Computed properties of Sr3Ca3Zn2 (Pmma)

Sr3Ca3Zn2 was derived from Sr3Zn (P4/mmm) by making a 2 + 2 superlattice of Sr and Ca (110) planes.

Structure relaxed by r2SCAN in the program VASP. Relaxed separately: PBEsol (VASP) and the machine-learned potential SevenNet-l3i5.

Computing times, on virtual CPUs of a shared Intel Xeon server
Method | k-points | One run
r2SCAN (VASP) | 6×3×3 | 4.4 min on 16 CPUs
PBEsol (VASP) | 6×3×3 | 2.7 min on 6 CPUs
SevenNet-l3i5 | n/a | under 1 s on 1 CPU
One run is the wall time to compute the 16-atom cell from scratch, at fixed geometry with those k-points, plus any analysis of its bands, orbitals and charges, which differs between methods.

The density of states is a broadened average over interpolated bands, and can be 20% or more from the value at the Fermi level itself.

The crystal is orthorhombic (Pmma). Its primitive cell in POSCAR format:
Sr3Ca3Zn2
1.0
5.468 0 0
0 10.0809 0
0 0 10.924
Zn Ca Sr
4 6 6
Direct
0 0.5 0.0067
0 0.5 0.4901
0.5 0.5 0.2433
0.5 0.5 0.7599
0 0 0.0142
0.5 0 0.2358
0.5 0.6779 0.007
0 0.6779 0.243
0.5 0.3221 0.007
0 0.3221 0.243
0 0 0.4854
0.5 0 0.7646
0.5 0.6836 0.4939
0 0.6836 0.7561
0.5 0.3164 0.4939
0 0.3164 0.7561

Property | r2SCAN | PBEsol | SevenNet-l3i5
Formation energy (eV/atom) | −0.086 | −0.076 | −0.089
Volume per atom (Å³) | 37.63 | 35.52 | 38.85
Bulk modulus (GPa) | n/a | n/a | 14
Density of states within 0.4 eV of E_F (states/eV per atom) | 0.94 | 0.99 | n/a

It has no band gap in r2SCAN, and the states at the Fermi level are mainly Ca d, Sr d and Zn p.

At 0 K, SevenNet-l3i5 finds no imaginary vibration in a supercell of 32 atoms.